Mg4Cd2Te5Se (P1)

This crystal was modelled from Mg2CdTe3 (Cc) by replacing 16.7% of the Te by Se in an ordered pattern.

Our DFT code relaxed the cell in r2SCAN, with our DFT code's soft PAW datasets, plane waves to 500 eV, Gaussian smearing of 0.02 eV. That geometry also served for the hybrid HSE06 (VASP). A copy was also relaxed with PBEsol (our DFT code).

Computing times, on virtual CPUs of a shared AMD EPYC server
Method | k-points | One run
r2SCAN (our DFT code) | 4×4×3 | 2.9 min on 1 CPU
PBEsol (our DFT code) | 4×4×3 | 2.2 min on 1 CPU
revTPSS (VASP) | 4×4×3 | not given
HSE06 (VASP) | 2×2×2 | not given
DD-PBE0 (our DFT code) | 2×2×2 | 1.8 min on 1 CPU
One run is the wall time to compute the 12-atom cell from scratch, at fixed geometry with those k-points, plus any analysis of its bands, orbitals and charges, which differs between methods. One run of DD-PBE0 (our DFT code) leaves out the run for its permittivity.

Spin-orbit coupling is left out of the properties listed below, though the crystal holds Te.

data_Mg4Cd2Te5Se
_symmetry_space_group_name_H-M 'P1'
_symmetry_Int_Tables_number 1
_cell_length_a 7.851
_cell_length_b 7.854
_cell_length_c 7.863
_cell_angle_alpha 80.45
_cell_angle_beta 70.53
_cell_angle_gamma 60.05
loop_
_atom_site_label
_atom_site_fract_x
_atom_site_fract_y
_atom_site_fract_z
Mg1 0.0623 0.8334 0.0067
Mg2 0.9186 0.1664 0.4989
Mg3 0.2492 0.4998 0.4985
Mg4 0.7453 0.5196 0.006
Cd1 0.4267 0.1525 0.0035
Cd2 0.5878 0.8303 0.4846
Se1 0.7132 0.8284 0.1207
Te1 0.5441 0.1658 0.6207
Te2 0.875 0.499 0.6285
Te3 0.3738 0.5042 0.1235
Te4 0.0348 0.1681 0.1239
Te5 0.2036 0.8325 0.6282

At 0 K, r2SCAN finds no imaginary vibration at the zone centre. Its r2SCAN energy of mixing from Mg2CdTe3 and Mg2CdSe3 in the Cc structure is +12 meV/atom.

Property | Method and value
Band gap (eV) | r2SCAN gives 2.23, HSE06 gives 2.51, PBEsol gives 1.61
Formation energy (eV/atom) | r2SCAN gives −0.938, PBEsol gives −0.718
Volume per atom (Å³) | r2SCAN gives 33.00, PBEsol gives 32.41
Mean static permittivity | r2SCAN gives 8.2, PBEsol gives 8.9

In r2SCAN the gap is direct; the valence edge is mainly Te p; the conduction edge is mainly Mg s, Cd s and Te s.